Relaxed structures: BC17

A second B atom was put on C sites at different distances from the first, in B-doped C. All runs used one cell of 18 atoms, in which the atoms and the in-plane lattice relaxed.

A sheet of BC17, spin-polarized, relaxed in PBE (VASP):
18
Lattice="3.7367 -6.4721 0 3.7367 6.4721 0 0 0 13" pbc="T T F"
C 3.737 -3.597 6.5
C 3.737 -2.157 6.5
C 2.49 -1.438 6.5
C 4.983 -1.438 6.5
B 0 0 6.5
C 2.504 0.01 6.5
C 4.97 0.01 6.5
C 1.296 0.748 6.5
C 3.737 0.72 6.5
C 6.177 0.748 6.5
C 1.261 2.163 6.5
C 3.737 2.157 6.5
C 6.213 2.163 6.5
C 2.492 2.876 6.5
C 4.981 2.876 6.5
C 2.494 4.299 6.5
C 4.98 4.299 6.5
C 3.737 4.976 6.5

A sheet of BC8, close pair, spin-polarized, relaxed in PBE (VASP):
18
Lattice="3.7682 -6.5268 0 3.7907 6.5398 0 0 0 13" pbc="T T F"
C 5.043 -4.27 6.5
C 3.787 -3.606 6.5
C 3.784 -2.167 6.5
C 2.539 -1.444 6.5
C 5.038 -1.442 6.5
C 2.592 -0.024 6.5
C 5.026 0.021 6.5
B 7.503 -0.019 6.5
C 3.794 0.72 6.5
B 1.317 0.761 6.5
C 6.228 0.765 6.5
C 3.782 2.183 6.5
C 6.281 2.185 6.5
C 2.521 2.926 6.5
C 5.036 2.908 6.5
C 2.531 4.342 6.5
C 5.033 4.347 6.5
C 3.777 5.011 6.5

A sheet of BC8, middle pair, spin-polarized, relaxed in PBE (VASP):
18
Lattice="3.766 -6.5228 0 3.7914 6.5375 0 0 0 13" pbc="T T F"
C 3.835 -3.592 6.5
C 3.79 -2.167 6.5
C 2.505 -1.453 6.5
C 5.033 -1.439 6.5
C 2.529 0.017 6.5
C 5.02 0 6.5
B 7.547 0.01 6.5
C 3.781 0.729 6.5
C 6.238 0.702 6.5
C 1.318 0.769 6.5
C 1.309 2.205 6.5
C 3.776 2.194 6.5
B 6.293 2.182 6.5
C 2.532 2.912 6.5
C 4.992 2.934 6.5
C 2.533 4.347 6.5
C 5.021 4.348 6.5
C 3.782 5.03 6.5

A sheet of BC8, far pair, spin-polarized, relaxed in PBE (VASP):
18
Lattice="3.7768 -6.5298 0 3.7768 6.5298 0 0 0 13" pbc="T T F"
B 3.777 -6.528 6.5
C 3.777 -3.629 6.5
C 3.777 -2.176 6.5
C 2.497 -1.453 6.5
C 5.056 -1.453 6.5
C 2.479 -0.026 6.5
C 5.074 -0.026 6.5
B 3.777 0.724 6.5
C 1.298 0.751 6.5
C 6.256 0.751 6.5
C 1.279 2.178 6.5
C 3.777 2.24 6.5
C 6.274 2.178 6.5
C 2.527 2.92 6.5
C 5.026 2.92 6.5
C 2.527 4.335 6.5
C 5.026 4.335 6.5
C 3.777 5.016 6.5
